Relaxed structures: Rb2PtI6

One point defect at a time was put into Rb2PtI6: Pt-on-I antisite; I interstitial; O interstitial. The perfect cell has 36 atoms. Its lattice was held, and the atoms relaxed.

Rb2PtI6 (Fm-3m), relaxed in PBE (Quantum ESPRESSO):
{"group": "Fm-3m", "cell": {"a": 11.535}, "sites": [["I", "24e", 0, 0, 0.2348], ["Pt", "4a", 0, 0, 0], ["Rb", "8c", 0.25, 0.25, 0.25]]}

A neutral I interstitial in Rb2PtI6 (Fm-3m), 36-atom cell, spin-polarized, relaxed in PBE (Quantum ESPRESSO):
{"group": "Pm-3m", "cell": {"a": 11.535}, "sites": [["I", "1b", 0.5, 0.5, 0.5], ["I", "6e", 0, 0, 0.2358], ["I", "6f", 0.2314, 0.5, 0.5], ["I", "12h", 0, 0.2646, 0.5], ["Pt", "1a", 0, 0, 0], ["Pt", "3c", 0, 0.5, 0.5], ["Rb", "8g", 0.2446, 0.2446, 0.2446]]}

A neutral O interstitial in Rb2PtI6 (Fm-3m), 36-atom cell, spin-polarized, relaxed in PBE (Quantum ESPRESSO):
{"group": "Pm-3m", "cell": {"a": 11.535}, "sites": [["I", "6e", 0, 0, 0.2347], ["I", "6f", 0.2431, 0.5, 0.5], ["I", "12h", 0, 0.2665, 0.5], ["O", "1b", 0.5, 0.5, 0.5], ["Pt", "1a", 0, 0, 0], ["Pt", "3c", 0, 0.5, 0.5], ["Rb", "8g", 0.2528, 0.2528, 0.2528]]}
